Relaxed structures: In2ZrTiF10

In In2ZrTiF10, every Ti atom was replaced by Sn or Hf. Each began in the structure of In2ZrTiF10, and the atoms and the lattice relaxed within its symmetry.

In2HfZrF10 (Cm), held on the lattice of In2ZrTiF10, relaxed in PBEsol (GPAW):
{"group": "Cm", "cell": {"a": 10.181, "b": 7.688, "c": 7.982, "beta": 119.58}, "sites": [["F", "2a", 0.0592, 0.5, 0.0354], ["F", "2a", 0.2156, 0.5, 0.8302], ["F", "2a", 0.2161, 0.5, 0.4458], ["F", "2a", 0.2835, 0, 0.0565], ["F", "2a", 0.2858, 0, 0.6783], ["F", "2a", 0.441, 0, 0.4597], ["F", "4b", 0.0016, 0.2412, 0.2456], ["F", "4b", 0.4987, 0.2581, 0.7422], ["Hf", "2a", 0.0006, 0.5, 0.2477], ["In", "2a", 0.0037, 0, 0.9941], ["In", "2a", 0.4945, 0.5, 0.4993], ["Zr", "2a", 0.4993, 0, 0.747]]}
